Relaxed structures: CaAu2Zn5

One point defect at a time was put into CaAu2Zn5: Au-on-Zn antisite (10-fold site); N interstitial; C interstitial. The perfect cell has 24 atoms. Its lattice was held, and the atoms relaxed.

CaAu2Zn5 (Immm), relaxed in PBEsol:
{"group": "Immm", "cell": {"a": 3.795, "b": 7.422, "c": 10.067}, "sites": [["Au", "4j", 0, 0.5, 0.257], ["Ca", "2a", 0, 0, 0], ["Zn", "2d", 0, 0.5, 0], ["Zn", "8l", 0, 0.1903, 0.3674]]}

A neutral Au-on-Zn antisite (10-fold site) in CaAu2Zn5 (Immm), 24-atom cell, relaxed in PBEsol:
{"group": "Immm", "cell": {"a": 7.422, "b": 10.067, "c": 11.384}, "sites": [["Au", "2b", 0, 0.5, 0.5], ["Au", "4h", 0, 0.228, 0.5], ["Au", "8l", 0, 0.2425, 0.1673], ["Ca", "2a", 0, 0, 0], ["Ca", "4i", 0, 0, 0.3311], ["Zn", "4j", 0, 0.5, 0.1694], ["Zn", "8n", 0.1854, 0.3685, 0], ["Zn", "16o", 0.1891, 0.3648, 0.3353]]}

A neutral Au-on-Zn antisite (10-fold site) in CaAu2Zn5 (Immm), 24-atom cell, relaxed in r2SCAN:
{"group": "Immm", "cell": {"a": 7.411, "b": 10.133, "c": 11.558}, "sites": [["Au", "2b", 0, 0.5, 0.5], ["Au", "4h", 0, 0.2278, 0.5], ["Au", "8l", 0, 0.2429, 0.1673], ["Ca", "2a", 0, 0, 0], ["Ca", "4i", 0, 0, 0.3311], ["Zn", "4j", 0, 0.5, 0.1694], ["Zn", "8n", 0.1839, 0.3687, 0], ["Zn", "16o", 0.1877, 0.3649, 0.3351]]}

A neutral N interstitial in CaAu2Zn5 (Immm), 24-atom cell, relaxed in PBEsol:
25
Lattice="0 7.4219 0 5.6918 -3.711 -5.0335 -5.6918 3.711 -5.0335" pbc="T T T"
Zn 1.789 2.41 -8.366
Au 1.798 -0.112 -7.604
Au -2.144 7.408 -7.633
Au -0.311 3.716 -7.49
Zn 3.837 -1.387 -6.476
Zn 3.755 1.372 -6.481
Zn -0.123 1.381 -6.447
Zn -3.848 5.793 -6.382
Zn -0.202 6.02 -6.435
Zn -3.86 8.752 -6.171
Ca 1.813 3.716 -5.226
Zn 1.82 0.021 -5.12
Zn 5.547 0.072 -5.03
Ca 5.631 3.593 -5.011
Zn -1.906 7.476 -5.026
Ca -1.978 3.595 -4.946
N -3.872 4.787 -4.699
Zn 3.76 -1.529 -3.877
Zn 3.571 1.428 -3.76
Zn -0.083 5.927 -3.804
Zn 0.088 1.389 -3.699
Zn -3.898 8.687 -3.562
Au 1.882 -0.277 -2.563
Au 0.123 3.687 -2.594
Au -1.805 7.428 -2.468

A neutral C interstitial in CaAu2Zn5 (Immm), 24-atom cell, relaxed in PBEsol:
25
Lattice="0 7.4219 0 5.6918 -3.711 -5.0335 -5.6918 3.711 -5.0335" pbc="T T T"
C 0 5.321 -10.066
Au 2.064 0.142 -7.568
Au -2.064 7.564 -7.568
Au 0 3.708 -7.358
Zn 3.779 -1.356 -6.368
Zn 0 1.37 -6.383
Zn 4.067 1.593 -6.392
Zn -3.779 6.066 -6.368
Zn 0 6.138 -6.385
Zn -4.067 9.015 -6.392
Zn 2.014 0.217 -5.033
Ca -1.89 3.756 -5.034
Ca 1.89 3.756 -5.034
Zn -2.014 7.639 -5.033
Zn 3.779 -1.355 -3.7
Zn 0 1.37 -3.684
Zn 4.066 1.593 -3.674
Zn -3.779 6.067 -3.7
Zn 0 6.138 -3.683
Zn -4.066 9.015 -3.674
Au 0 3.708 -2.71
Au 2.063 0.141 -2.499
Au -2.063 7.563 -2.499
Ca 0 0.274 0.001
Zn 0 3.331 0

A neutral C interstitial in CaAu2Zn5 (Immm), 24-atom cell, relaxed in r2SCAN:
{"group": "Imm2", "cell": {"a": 10.133, "b": 11.558, "c": 7.411}, "sites": [["Au", "4c", 0.2295, 0, 0.9989], ["Au", "8e", 0.2488, 0.3192, 0.0193], ["C", "2b", 0, 0.5, 0.7156], ["Ca", "2b", 0, 0.5, 0.0374], ["Ca", "4d", 0, 0.1665, 0.0058], ["Zn", "2b", 0, 0.5, 0.4473], ["Zn", "4c", 0.1325, 0, 0.6828], ["Zn", "4c", 0.1333, 0, 0.3275], ["Zn", "4d", 0, 0.1779, 0.5301], ["Zn", "8e", 0.1327, 0.3323, 0.319], ["Zn", "8e", 0.1351, 0.3583, 0.7141]]}
